Relaxed structures: Ir2RhPt

In Ir2RhPt, every Pt atom was replaced by Cu or Zn. Each began in the structure of Ir2RhPt, and the atoms and the lattice relaxed within its symmetry.

Ir2RhPt (I-4m2), relaxed in PBEsol (our DFT code):
{"group": "I-4m2", "cell": {"a": 3.833, "c": 7.688}, "sites": [["Ir", "2b", 0, 0, 0.5], ["Ir", "2d", 0, 0.5, 0.75], ["Pt", "2c", 0, 0.5, 0.25], ["Rh", "2a", 0, 0, 0]]}

Ir2RhPt (I-4m2), relaxed in LDA (VASP):
{"group": "I-4m2", "cell": {"a": 3.82, "c": 7.664}, "sites": [["Ir", "2b", 0, 0, 0.5], ["Ir", "2d", 0, 0.5, 0.75], ["Pt", "2c", 0, 0.5, 0.25], ["Rh", "2a", 0, 0, 0]]}

Ir2RhCu (I-4m2), held on the lattice of Ir2RhPt, relaxed in r2SCAN (our DFT code):
{"group": "I-4m2", "cell": {"a": 3.85, "c": 7.724}, "sites": [["Cu", "2c", 0, 0.5, 0.25], ["Ir", "2b", 0, 0, 0.5], ["Ir", "2d", 0, 0.5, 0.75], ["Rh", "2a", 0, 0, 0]]}
